Relaxed structures: Ba2Au5Ag5

The amount of Cs in Ba2Au5Ag5 was varied, by putting it in place of one Ba atom (next to 12 Ag and 6 Au) in cells of 48 and 24 atoms. In each cell the atoms and the lattice relaxed.

Ba2Au5Ag5 (Pmmm), relaxed in HSE06:
{"group": "Pmmm", "cell": {"a": 4.617, "b": 5.775, "c": 10.273}, "sites": [["Ag", "1d", 0.5, 0, 0.5], ["Ag", "4v", 0.5, 0.25, 0.2498], ["Au", "1f", 0.5, 0.5, 0], ["Au", "2q", 0, 0, 0.3338], ["Au", "2r", 0, 0.5, 0.1668], ["Ba", "1a", 0, 0, 0], ["Ba", "1g", 0, 0.5, 0.5]]}

Ba2Au5Ag5 (Pmmm), relaxed in HISS:
{"group": "Pmmm", "cell": {"a": 4.623, "b": 5.775, "c": 10.264}, "sites": [["Ag", "1d", 0.5, 0, 0.5], ["Ag", "4v", 0.5, 0.2501, 0.2496], ["Au", "1f", 0.5, 0.5, 0], ["Au", "2q", 0, 0, 0.3339], ["Au", "2r", 0, 0.5, 0.1663], ["Ba", "1a", 0, 0, 0], ["Ba", "1g", 0, 0.5, 0.5]]}

Cs substituting for Ba (next to 12 Ag and 6 Au) in Ba2Au5Ag5 (Pmmm), 12.5% Cs, relaxed in r2SCAN:
{"group": "Fmmm", "cell": {"a": 11.553, "b": 18.293, "c": 20.5}, "sites": [["Ag", "16o", 0.2447, 0.1245, 0], ["Ag", "32p", 0.124, 0.126, 0.1246], ["Ag", "32p", 0.1271, 0.1244, 0.3733], ["Au", "8i", 0, 0, 0.1656], ["Au", "8i", 0, 0, 0.3305], ["Au", "16j", 0.25, 0.25, 0.0826], ["Au", "16m", 0, 0.1263, 0.2492], ["Au", "16m", 0, 0.2491, 0.335], ["Au", "16n", 0.2449, 0, 0.0857], ["Ba", "4a", 0, 0, 0], ["Ba", "8d", 0.25, 0, 0.25], ["Ba", "8f", 0.25, 0.25, 0.25], ["Ba", "8h", 0, 0.2468, 0.5], ["Cs", "4b", 0, 0, 0.5]]}

Cs substituting for Ba (next to 12 Ag and 6 Au) in Ba2Au5Ag5 (Pmmm), 12.5% Cs, relaxed in PBEsol:
{"group": "Fmmm", "cell": {"a": 11.425, "b": 18.14, "c": 20.035}, "sites": [["Ag", "16o", 0.2459, 0.1246, 0], ["Ag", "32p", 0.1242, 0.1258, 0.1247], ["Ag", "32p", 0.1269, 0.1245, 0.3736], ["Au", "8i", 0, 0, 0.1663], ["Au", "8i", 0, 0, 0.3308], ["Au", "16j", 0.25, 0.25, 0.0827], ["Au", "16m", 0, 0.1259, 0.2494], ["Au", "16m", 0, 0.2493, 0.3342], ["Au", "16n", 0.2458, 0, 0.0849], ["Ba", "4a", 0, 0, 0], ["Ba", "8d", 0.25, 0, 0.25], ["Ba", "8f", 0.25, 0.25, 0.25], ["Ba", "8h", 0, 0.2474, 0.5], ["Cs", "4b", 0, 0, 0.5]]}

Cs substituting for Ba (next to 12 Ag and 6 Au) in Ba2Au5Ag5 (Pmmm), 25% Cs, relaxed in r2SCAN:
{"group": "Fmmm", "cell": {"a": 9.085, "b": 11.631, "c": 20.61}, "sites": [["Ag", "8e", 0.25, 0.25, 0], ["Ag", "32p", 0.2469, 0.1262, 0.1266], ["Au", "8d", 0.25, 0, 0.25], ["Au", "8i", 0, 0, 0.1696], ["Au", "8i", 0, 0, 0.3352], ["Au", "16m", 0, 0.243, 0.4154], ["Ba", "4b", 0, 0, 0.5], ["Ba", "8c", 0, 0.25, 0.25], ["Cs", "4a", 0, 0, 0]]}

Cs substituting for Ba (next to 12 Ag and 6 Au) in Ba2Au5Ag5 (Pmmm), 25% Cs, relaxed in PBEsol:
{"group": "Fmmm", "cell": {"a": 9.02, "b": 11.486, "c": 20.13}, "sites": [["Ag", "8e", 0.25, 0.25, 0], ["Ag", "32p", 0.2476, 0.1261, 0.1264], ["Au", "8d", 0.25, 0, 0.25], ["Au", "8i", 0, 0, 0.1694], ["Au", "8i", 0, 0, 0.3345], ["Au", "16m", 0, 0.2441, 0.4158], ["Ba", "4b", 0, 0, 0.5], ["Ba", "8c", 0, 0.25, 0.25], ["Cs", "4a", 0, 0, 0]]}

Cs substituting for Ba (next to 12 Ag and 6 Au) in Ba2Au5Ag5 (Pmmm), 25% Cs, relaxed in HSE06:
{"group": "Fmmm", "cell": {"a": 9.178, "b": 11.716, "c": 20.619}, "sites": [["Ag", "8e", 0.25, 0.25, 0], ["Ag", "32p", 0.2469, 0.1261, 0.127], ["Au", "8d", 0.25, 0, 0.25], ["Au", "8i", 0, 0, 0.171], ["Au", "8i", 0, 0, 0.3342], ["Au", "16m", 0, 0.2422, 0.4154], ["Ba", "4b", 0, 0, 0.5], ["Ba", "8c", 0, 0.25, 0.25], ["Cs", "4a", 0, 0, 0]]}

Cs substituting for Ba (next to 12 Ag and 6 Au) in Ba2Au5Ag5 (Pmmm), 25% Cs, relaxed in HISS:
{"group": "Fmmm", "cell": {"a": 9.192, "b": 11.721, "c": 20.581}, "sites": [["Ag", "8e", 0.25, 0.25, 0], ["Ag", "32p", 0.2469, 0.126, 0.127], ["Au", "8d", 0.25, 0, 0.25], ["Au", "8i", 0, 0, 0.1714], ["Au", "8i", 0, 0, 0.3339], ["Au", "16m", 0, 0.2422, 0.4154], ["Ba", "4b", 0, 0, 0.5], ["Ba", "8c", 0, 0.25, 0.25], ["Cs", "4a", 0, 0, 0]]}
